Relaxed structures: CaTe2

In CaTe2, every Ca atom was replaced by Mg or Sr. Each began in the structure of CaTe2, and the atoms and the lattice relaxed within its symmetry.

CaTe2 (I4/mcm), relaxed in r2SCAN (VASP):
{"group": "I4/mcm", "cell": {"a": 6.894, "c": 7.991}, "sites": [["Ca", "4a", 0, 0, 0.25], ["Te", "8h", 0.1434, 0.3566, 0]]}

CaTe2 (I4/mcm), relaxed in PBEsol (VASP):
{"group": "I4/mcm", "cell": {"a": 6.768, "c": 7.868}, "sites": [["Ca", "4a", 0, 0, 0.25], ["Te", "8h", 0.1464, 0.3536, 0]]}

CaTe2 (I4/mcm), relaxed in LDA (GPAW):
{"group": "I4/mcm", "cell": {"a": 6.689, "c": 7.735}, "sites": [["Ca", "4a", 0, 0, 0.25], ["Te", "8h", 0.1467, 0.3533, 0]]}

CaTe2 (I4/mcm), relaxed in r2SCAN-L (VASP):
{"group": "I4/mcm", "cell": {"a": 6.874, "c": 7.935}, "sites": [["Ca", "4a", 0, 0, 0.25], ["Te", "8h", 0.1439, 0.3561, 0]]}

MgTe2 (I4/mcm), unstable to distortion according to a learned potential, relaxed in r2SCAN (VASP):
{"group": "I4/mcm", "cell": {"a": 6.662, "c": 7.506}, "sites": [["Mg", "4a", 0, 0, 0.25], ["Te", "8h", 0.1481, 0.3519, 0]]}

MgTe2 (I4/mcm), unstable to distortion according to a learned potential, relaxed in PBEsol (VASP):
{"group": "I4/mcm", "cell": {"a": 6.562, "c": 7.465}, "sites": [["Mg", "4a", 0, 0, 0.25], ["Te", "8h", 0.1511, 0.3489, 0]]}

MgTe2 (I4/mcm), unstable to distortion according to a learned potential, relaxed in LDA (GPAW):
{"group": "I4/mcm", "cell": {"a": 6.492, "c": 7.384}, "sites": [["Mg", "4a", 0, 0, 0.25], ["Te", "8h", 0.1511, 0.3489, 0]]}

SrTe2 (I4/mcm), relaxed in LDA (GPAW):
{"group": "I4/mcm", "cell": {"a": 6.845, "c": 8.246}, "sites": [["Sr", "4a", 0, 0, 0.25], ["Te", "8h", 0.1434, 0.3566, 0]]}

SrTe2 (I4/mcm), relaxed in r2SCAN-L (VASP):
{"group": "I4/mcm", "cell": {"a": 7.055, "c": 8.443}, "sites": [["Sr", "4a", 0, 0, 0.25], ["Te", "8h", 0.1403, 0.3597, 0]]}

SrTe2 (I4/mcm), held on the lattice of CaTe2, relaxed in r2SCAN (VASP):
{"group": "I4/mcm", "cell": {"a": 6.894, "c": 7.993}, "sites": [["Sr", "4a", 0, 0, 0.25], ["Te", "8h", 0.1414, 0.3586, 0]]}

SrTe2 (I4/mcm), held on the lattice of CaTe2, relaxed in PBEsol (VASP):
{"group": "I4/mcm", "cell": {"a": 6.768, "c": 7.868}, "sites": [["Sr", "4a", 0, 0, 0.25], ["Te", "8h", 0.1442, 0.3558, 0]]}

SrTe2 (I4/mcm), held on the lattice of CaTe2, relaxed in LDA (GPAW):
{"group": "I4/mcm", "cell": {"a": 6.689, "c": 7.735}, "sites": [["Sr", "4a", 0, 0, 0.25], ["Te", "8h", 0.1443, 0.3557, 0]]}
